Relaxed structures: HfO2

Films of HfO2 with (100) faces were cut to different thicknesses. Each has the bulk's composition, and bare surfaces. The in-plane lattice was held at the bulk's, and all atoms relaxed.

The (100) surface of HfO2 (P42/mnm), 4.8 Å film, relaxed in PBEsol (VASP):
6
Lattice="4.8108 0 0 0 3.1982 0 0 0 17.2876" pbc="T T F"
O 3.249 0 6.52
Hf 2.617 1.599 7.475
O 1.35 0 8.236
O 3.756 1.599 9.051
Hf 0.212 0 9.812
O 0.843 1.599 10.768

The (100) surface of HfO2 (P42/mnm), 7.2 Å film, relaxed in PBEsol (VASP):
9
Lattice="4.8108 0 0 0 3.1982 0 0 0 19.6971" pbc="T T F"
O 3.106 0 6.48
Hf 2.506 1.599 7.464
O 1.307 0 8.287
O 3.805 1.599 8.964
Hf 0 0 9.849
O 1.006 1.599 10.733
O 3.504 0 11.41
Hf 2.305 1.599 12.233
O 1.705 0 13.217

The (100) surface of HfO2 (P42/mnm), 9.6 Å film, relaxed in PBEsol (VASP):
12
Lattice="4.8108 0 0 0 3.1982 0 0 0 22.1066" pbc="T T F"
O 3.155 0 6.473
Hf 2.57 1.599 7.461
O 1.358 0 8.288
O 3.861 1.599 8.95
Hf 0.095 0 9.842
O 0.987 1.599 10.771
O 3.393 0 11.335
Hf 2.501 1.599 12.264
O 1.455 0 13.156
O 3.764 1.599 13.819
Hf 0.165 0 14.646
O 0.75 1.599 15.634

The (100) surface of HfO2 (P42/mnm), 12.0 Å film, relaxed in PBEsol (VASP):
15
Lattice="4.8108 0 0 0 3.1982 0 0 0 24.5161" pbc="T T F"
O 3.094 0 6.473
Hf 2.511 1.599 7.462
O 1.304 0 8.293
O 3.812 1.599 8.947
Hf 0.027 0 9.845
O 0.946 1.599 10.769
O 3.344 0 11.327
Hf 2.405 1.599 12.258
O 1.467 0 13.189
O 3.865 1.599 13.747
Hf 4.783 0 14.671
O 0.999 1.599 15.57
O 3.507 0 16.223
Hf 2.3 1.599 17.054
O 1.716 0 18.044
